Relaxed structures: InGaAs2

A uniaxial stress strained InGaAs2 along [001]. Positive strain is tensile. The atoms and the rest of the lattice relaxed, so that the only stress is the imposed one.

InGaAs2 (Aem2), relaxed in PBEsol (GPAW):
{"group": "Aem2", "cell": {"a": 8.345, "b": 8.316, "c": 11.732}, "sites": [["As", "4c", 0.0107, 0.25, 0.3846], ["As", "4c", 0.4879, 0.25, 0.367], ["As", "8d", 0.2387, 0.0115, 0.1261], ["Ga", "4a", 0, 0, 0.0023], ["Ga", "4c", 0.2411, 0.25, 0.2516], ["In", "4b", 0.5, 0, 0.0011], ["In", "4c", 0.2429, 0.25, 0.7514]]}

InGaAs2 (Aem2), relaxed in revPBE (SIESTA):
{"group": "Aem2", "cell": {"a": 8.597, "b": 8.569, "c": 12.091}, "sites": [["As", "4c", 0.0107, 0.25, 0.3846], ["As", "4c", 0.4873, 0.25, 0.367], ["As", "8d", 0.2385, 0.0117, 0.1262], ["Ga", "4a", 0, 0, 0.0026], ["Ga", "4c", 0.2409, 0.25, 0.2514], ["In", "4b", 0.5, 0, 0.0008], ["In", "4c", 0.2432, 0.25, 0.7515]]}

InGaAs2 (Aem2), -0.5% uniaxial strain along [001], relaxed in r2SCAN (VASP):
{"group": "Aem2", "cell": {"a": 8.361, "b": 8.339, "c": 11.67}, "sites": [["As", "4c", 0.0116, 0.25, 0.3854], ["As", "4c", 0.4861, 0.25, 0.3661], ["As", "8d", 0.2375, 0.0127, 0.1262], ["Ga", "4a", 0, 0, 0.0027], ["Ga", "4c", 0.2401, 0.25, 0.2514], ["In", "4b", 0.5, 0, 0.0008], ["In", "4c", 0.2428, 0.25, 0.7514]]}

InGaAs2 (Aem2), -0.5% uniaxial strain along [001], relaxed in PBEsol (GPAW):
{"group": "Aem2", "cell": {"a": 8.357, "b": 8.333, "c": 11.674}, "sites": [["As", "4c", 0.0107, 0.25, 0.3846], ["As", "4c", 0.4879, 0.25, 0.3671], ["As", "8d", 0.2388, 0.0114, 0.1262], ["Ga", "4a", 0, 0, 0.0022], ["Ga", "4c", 0.2412, 0.25, 0.2515], ["In", "4b", 0.5, 0, 0.001], ["In", "4c", 0.243, 0.25, 0.7514]]}

InGaAs2 (Aem2), -0.5% uniaxial strain along [001], relaxed in revPBE (SIESTA):
{"group": "Aem2", "cell": {"a": 8.61, "b": 8.585, "c": 12.03}, "sites": [["As", "4c", 0.0106, 0.25, 0.3846], ["As", "4c", 0.4873, 0.25, 0.3669], ["As", "8d", 0.2386, 0.0117, 0.1262], ["Ga", "4a", 0, 0, 0.0026], ["Ga", "4c", 0.2409, 0.25, 0.2514], ["In", "4b", 0.5, 0, 0.0007], ["In", "4c", 0.2433, 0.25, 0.7515]]}

InGaAs2 (Aem2), -1% uniaxial strain along [001], relaxed in r2SCAN (VASP):
{"group": "Aem2", "cell": {"a": 8.375, "b": 8.353, "c": 11.611}, "sites": [["As", "4c", 0.0116, 0.25, 0.3855], ["As", "4c", 0.4861, 0.25, 0.366], ["As", "8d", 0.2375, 0.0127, 0.1262], ["Ga", "4a", 0, 0, 0.0027], ["Ga", "4c", 0.2401, 0.25, 0.2514], ["In", "4b", 0.5, 0, 0.0008], ["In", "4c", 0.2428, 0.25, 0.7515]]}

InGaAs2 (Aem2), -1% uniaxial strain along [001], relaxed in PBEsol (GPAW):
{"group": "Aem2", "cell": {"a": 8.37, "b": 8.352, "c": 11.615}, "sites": [["As", "4c", 0.0107, 0.25, 0.3847], ["As", "4c", 0.4878, 0.25, 0.3671], ["As", "8d", 0.2388, 0.0114, 0.1262], ["Ga", "4a", 0, 0, 0.0022], ["Ga", "4c", 0.2412, 0.25, 0.2514], ["In", "4b", 0.5, 0, 0.001], ["In", "4c", 0.2431, 0.25, 0.7514]]}

InGaAs2 (Aem2), -1% uniaxial strain along [001], relaxed in revPBE (SIESTA):
{"group": "Aem2", "cell": {"a": 8.623, "b": 8.602, "c": 11.97}, "sites": [["As", "4c", 0.0106, 0.25, 0.3847], ["As", "4c", 0.4872, 0.25, 0.367], ["As", "8d", 0.2386, 0.0116, 0.1262], ["Ga", "4a", 0, 0, 0.0026], ["Ga", "4c", 0.2408, 0.25, 0.2514], ["In", "4b", 0.5, 0, 0.0007], ["In", "4c", 0.2433, 0.25, 0.7514]]}

InGaAs2 (Aem2), -1.5% uniaxial strain along [001], relaxed in r2SCAN (VASP):
{"group": "Aem2", "cell": {"a": 8.39, "b": 8.367, "c": 11.552}, "sites": [["As", "4c", 0.0117, 0.25, 0.3855], ["As", "4c", 0.4861, 0.25, 0.366], ["As", "8d", 0.2375, 0.0127, 0.1262], ["Ga", "4a", 0, 0, 0.0027], ["Ga", "4c", 0.2401, 0.25, 0.2514], ["In", "4b", 0.5, 0, 0.0008], ["In", "4c", 0.2427, 0.25, 0.7515]]}

InGaAs2 (Aem2), -1.5% uniaxial strain along [001], relaxed in PBEsol (GPAW):
{"group": "Aem2", "cell": {"a": 8.384, "b": 8.368, "c": 11.556}, "sites": [["As", "4c", 0.0106, 0.25, 0.3847], ["As", "4c", 0.4878, 0.25, 0.3671], ["As", "8d", 0.2388, 0.0114, 0.1262], ["Ga", "4a", 0, 0, 0.0022], ["Ga", "4c", 0.2412, 0.25, 0.2514], ["In", "4b", 0.5, 0, 0.001], ["In", "4c", 0.2431, 0.25, 0.7514]]}

InGaAs2 (Aem2), -1.5% uniaxial strain along [001], relaxed in revPBE (SIESTA):
{"group": "Aem2", "cell": {"a": 8.637, "b": 8.618, "c": 11.909}, "sites": [["As", "4c", 0.0106, 0.25, 0.3847], ["As", "4c", 0.4872, 0.25, 0.367], ["As", "8d", 0.2386, 0.0117, 0.1262], ["Ga", "4a", 0, 0, 0.0025], ["Ga", "4c", 0.2409, 0.25, 0.2514], ["In", "4b", 0.5, 0, 0.0007], ["In", "4c", 0.2434, 0.25, 0.7514]]}

InGaAs2 (Aem2), -1.5% uniaxial strain along [001], other dimensions held, relaxed in r2SCAN (VASP):
{"group": "Aem2", "cell": {"a": 8.348, "b": 8.325, "c": 11.552}, "sites": [["As", "4c", 0.0116, 0.25, 0.3855], ["As", "4c", 0.4859, 0.25, 0.366], ["As", "8d", 0.2374, 0.0128, 0.1262], ["Ga", "4a", 0, 0, 0.0025], ["Ga", "4c", 0.2399, 0.25, 0.2514], ["In", "4b", 0.5, 0, 0.0009], ["In", "4c", 0.2428, 0.25, 0.7515]]}

InGaAs2 (Aem2), -1.5% uniaxial strain along [001], other dimensions held, relaxed in PBEsol (GPAW):
{"group": "Aem2", "cell": {"a": 8.345, "b": 8.316, "c": 11.556}, "sites": [["As", "4c", 0.0108, 0.25, 0.3847], ["As", "4c", 0.4878, 0.25, 0.367], ["As", "8d", 0.2387, 0.0114, 0.1262], ["Ga", "4a", 0, 0, 0.0022], ["Ga", "4c", 0.2411, 0.25, 0.2514], ["In", "4b", 0.5, 0, 0.0011], ["In", "4c", 0.243, 0.25, 0.7515]]}

InGaAs2 (Aem2), -1.5% uniaxial strain along [001], other dimensions held, relaxed in revPBE (SIESTA):
{"group": "Aem2", "cell": {"a": 8.597, "b": 8.569, "c": 11.909}, "sites": [["As", "4c", 0.0109, 0.25, 0.3848], ["As", "4c", 0.4875, 0.25, 0.3669], ["As", "8d", 0.2384, 0.0118, 0.1262], ["Ga", "4a", 0, 0, 0.0024], ["Ga", "4c", 0.2411, 0.25, 0.2515], ["In", "4b", 0.5, 0, 0.0008], ["In", "4c", 0.243, 0.25, 0.7514]]}
